Relaxed structures: Ta2WMoS8

The amount of Sb in Ta2WMoS8 was varied, by putting it in place of one S atom (site 2 of 4) in cells of 48 and 12 atoms. In each cell the atoms and the lattice relaxed.

Sb substituting for S (site 2 of 4) in Ta2WMoS8 (P-6m2), 3.12% Sb, relaxed in r2SCAN+D3(BJ) (VASP):
{"group": "P3m1", "cell": {"a": 6.509, "c": 24.719}, "sites": [["Mo", "1c", "2/3", "1/3", 0.5007], ["Mo", "3d", 0.1667, 0.3333, 0.5007], ["S", "1a", 0, 0, 0.439], ["S", "1a", 0, 0, 0.5624], ["S", "1a", 0, 0, 0.9363], ["S", "1c", "2/3", "1/3", 0.1884], ["S", "1c", "2/3", "1/3", 0.3165], ["S", "1c", "2/3", "1/3", 0.6851], ["S", "1c", "2/3", "1/3", 0.8122], ["S", "3d", 0.0001, 0.5, 0.439], ["S", "3d", 0.1663, 0.3326, 0.1894], ["S", "3d", 0.1666, 0.3332, 0.8124], ["S", "3d", 0.1666, 0.3332, 0.685], ["S", "3d", 0.1672, 0.3343, 0.3165], ["S", "3d", 0.5, 0, 0.5624], ["S", "3d", 0.5002, 0.0005, 0.0577], ["S", "3d", 0.5009, 0.0019, 0.9342], ["Sb", "1a", 0, 0, 0.0779], ["Ta", "1a", 0, 0, 0.2534], ["Ta", "1a", 0, 0, 0.7487], ["Ta", "3d", 0.0007, 0.5003, 0.7487], ["Ta", "3d", 0.501, 0.0019, 0.2526], ["W", "1c", "2/3", "1/3", 0.9962], ["W", "3d", 0.1679, 0.3358, 0.9961]]}

Sb substituting for S (site 2 of 4) in Ta2WMoS8 (P-6m2), 3.12% Sb, relaxed in rev-vdW-DF2 (VASP):
{"group": "P3m1", "cell": {"a": 6.501, "c": 24.698}, "sites": [["Mo", "1c", "2/3", "1/3", 0.5006], ["Mo", "3d", 0.1667, 0.3333, 0.5007], ["S", "1a", 0, 0, 0.4383], ["S", "1a", 0, 0, 0.563], ["S", "1a", 0, 0, 0.9349], ["S", "1c", "2/3", "1/3", 0.1879], ["S", "1c", "2/3", "1/3", 0.3174], ["S", "1c", "2/3", "1/3", 0.6841], ["S", "1c", "2/3", "1/3", 0.8129], ["S", "3d", 0.0001, 0.5, 0.4383], ["S", "3d", 0.1662, 0.3323, 0.1887], ["S", "3d", 0.1667, 0.3333, 0.813], ["S", "3d", 0.1667, 0.3333, 0.684], ["S", "3d", 0.167, 0.3341, 0.3175], ["S", "3d", 0.5, 0, 0.563], ["S", "3d", 0.5003, 0.0007, 0.0584], ["S", "3d", 0.5005, 0.001, 0.9334], ["Sb", "1a", 0, 0, 0.08], ["Ta", "1a", 0, 0, 0.2536], ["Ta", "1a", 0, 0, 0.7485], ["Ta", "3d", 0.0001, 0.5, 0.7485], ["Ta", "3d", 0.5005, 0.0009, 0.2527], ["W", "1c", "2/3", "1/3", 0.9961], ["W", "3d", 0.167, 0.334, 0.996]]}

Sb substituting for S (site 2 of 4) in Ta2WMoS8 (P-6m2), 12.5% Sb, relaxed in r2SCAN+D3(BJ) (VASP):
12
Lattice="3.2477 0 0 -1.6239 2.8126 0 0 0 25.2566" pbc="T T T"
Sb 0 1.875 1.803
S 1.624 0.938 4.975
Ta 0 1.875 6.555
S 1.624 0.938 8.126
S 0 1.875 11.159
Mo 1.624 0.938 12.688
S 0 1.875 14.214
S 1.624 0.938 17.23
Ta 0 1.875 18.803
S 1.624 0.938 20.378
S 0 1.875 23.378
W 1.624 0.938 24.858

Sb substituting for S (site 2 of 4) in Ta2WMoS8 (P-6m2), 12.5% Sb, relaxed in rev-vdW-DF2 (VASP):
12
Lattice="3.246 0 0 -1.623 2.8111 0 0 0 25.1906" pbc="T T T"
Sb 0 1.874 1.855
S 1.623 0.937 4.922
Ta 0 1.874 6.521
S 1.623 0.937 8.11
S 0 1.874 11.106
Mo 1.623 0.937 12.649
S 0 1.874 14.189
S 1.623 0.937 17.162
Ta 0 1.874 18.754
S 1.623 0.937 20.346
S 0 1.874 23.31
W 1.623 0.937 24.814
